Computed properties of YIrAl (P-62m)

This crystal was modelled from UIrAl (P-62m) by replacing U by Y.

How was it computed?
The geometry is from PBEsol (our DFT code, 420 eV cutoff) under symmetry constraints. Single-point runs followed with the hybrid HSE06 (our DFT code). Values from the machine-learned potential SevenNet-l3i5 follow a separate relaxation.

Computing times, on virtual CPUs of a shared Intel Xeon server
Method | k-points | One run
PBEsol (our DFT code) | 6×6×8 | 66 s on 1 CPU
r2SCAN (VASP) | 6×6×8 | not given
HSE06 (our DFT code) | 6×6×8 | 3.2 min on 6 CPUs
HSEsol (our DFT code) | 6×6×8 | 4.3 min on 6 CPUs
SevenNet-l3i5 | n/a | under 1 s on 1 CPU
One run is the wall time to compute the 9-atom cell from scratch, at fixed geometry with those k-points, plus any analysis of its bands, orbitals and charges, which differs between methods.

HSE06 tends to make a metal's bands too wide and its moments too large, so a GGA is often nearer to measurement. The density of states is a broadened average over interpolated bands, and can be 20% or more from the value at the Fermi level itself.

What does the calculation predict?
Property | PBEsol | HSE06 | SevenNet-l3i5
Formation energy (eV/atom) | −0.884 | n/a | −0.942
Volume per atom (Å³) | 18.69 | n/a | 19.44
Bulk modulus (GPa) | n/a | n/a | 121
Density of states at E_F (states/eV per atom) | 0.72 | 0.57 | n/a

It has no band gap in PBEsol, and the states at the Fermi level are mainly Y d, Al p and Ir d. It has none in HSE06 or HSEsol either.

What is known of its stability?
At 0 K, SevenNet-l3i5 finds no imaginary vibration in a supercell of 72 atoms.

Where are the atoms?
The crystal is hexagonal (P-62m). Its primitive cell in JSON:
{"lattice_angstrom": [[6.9368, 0.0, 0.0], [-3.4684, 6.0074, 0.0], [0.0, 0.0, 4.0374]], "species": ["Al", "Al", "Al", "Ir", "Ir", "Ir", "Y", "Y", "Y"], "fractional": [[0.76, 0.76, 0.0], [0.24, 0.0, 0.0], [0.0, 0.24, 0.0], [0.6667, 0.3333, 0.0], [0.3333, 0.6667, 0.0], [0.0, 0.0, 0.5], [0.4147, 0.4147, 0.5], [0.5853, 0.0, 0.5], [0.0, 0.5853, 0.5]]}